Relaxed structures: Li8Rh4AlGa3

In Li8Rh4AlGa3, one Ga atom in 6 was replaced by Cd or Hg. All runs used one cell of 32 atoms, in which the atoms and the lattice relaxed.

Cd substituting for Ga in Li8Rh4AlGa3 (P-43m), 1 in 6, relaxed in r2SCAN (VASP):
{"group": "I-4m2", "cell": {"a": 8.46, "c": 11.973}, "sites": [["Al", "4f", 0, 0.5, 0.0006], ["Cd", "2a", 0, 0, 0], ["Ga", "2b", 0, 0, 0.5], ["Ga", "8h", 0.2493, 0.2507, 0.25], ["Li", "2c", 0, 0.5, 0.25], ["Li", "2d", 0, 0.5, 0.75], ["Li", "4e", 0, 0, 0.2495], ["Li", "8g", 0.2492, 0.2492, 0], ["Li", "8i", 0, 0.2463, 0.6263], ["Li", "8i", 0, 0.2505, 0.1287], ["Rh", "8i", 0, 0.2523, 0.3759], ["Rh", "8i", 0, 0.2661, 0.869]]}

Cd substituting for Ga in Li8Rh4AlGa3 (P-43m), 1 in 6, relaxed in PBEsol (GPAW):
{"group": "I-4m2", "cell": {"a": 8.469, "c": 11.974}, "sites": [["Al", "4e", 0, 0, 0.2505], ["Cd", "2c", 0, 0.5, 0.25], ["Ga", "2d", 0, 0.5, 0.75], ["Ga", "8g", 0.2493, 0.2493, 0.5], ["Li", "2a", 0, 0, 0], ["Li", "2b", 0, 0, 0.5], ["Li", "4f", 0, 0.5, 0.0016], ["Li", "8h", 0.248, 0.252, 0.25], ["Li", "8i", 0, 0.2492, 0.3783], ["Li", "8i", 0, 0.2535, 0.8759], ["Rh", "8i", 0, 0.2356, 0.1191], ["Rh", "8i", 0, 0.2487, 0.6258]]}

Hg substituting for Ga in Li8Rh4AlGa3 (P-43m), 1 in 6, relaxed in r2SCAN (VASP):
{"group": "I-4m2", "cell": {"a": 8.468, "c": 11.955}, "sites": [["Al", "4e", 0, 0, 0.2506], ["Ga", "2c", 0, 0.5, 0.25], ["Ga", "8g", 0.249, 0.249, 0.5], ["Hg", "2d", 0, 0.5, 0.75], ["Li", "2a", 0, 0, 0], ["Li", "2b", 0, 0, 0.5], ["Li", "4f", 0, 0.5, 0.5012], ["Li", "8h", 0.2479, 0.2521, 0.75], ["Li", "8i", 0, 0.2499, 0.6218], ["Li", "8i", 0, 0.2536, 0.1238], ["Rh", "8i", 0, 0.2324, 0.8817], ["Rh", "8i", 0, 0.248, 0.3738]]}

Hg substituting for Ga in Li8Rh4AlGa3 (P-43m), 1 in 6, relaxed in PBEsol (GPAW):
{"group": "I-4m2", "cell": {"a": 8.478, "c": 11.972}, "sites": [["Al", "4e", 0, 0, 0.2508], ["Ga", "2c", 0, 0.5, 0.25], ["Ga", "8g", 0.249, 0.249, 0.5], ["Hg", "2d", 0, 0.5, 0.75], ["Li", "2a", 0, 0, 0], ["Li", "2b", 0, 0, 0.5], ["Li", "4f", 0, 0.5, 0.5024], ["Li", "8h", 0.2472, 0.2528, 0.75], ["Li", "8i", 0, 0.2501, 0.6222], ["Li", "8i", 0, 0.2535, 0.1241], ["Rh", "8i", 0, 0.2337, 0.8817], ["Rh", "8i", 0, 0.2489, 0.3741]]}
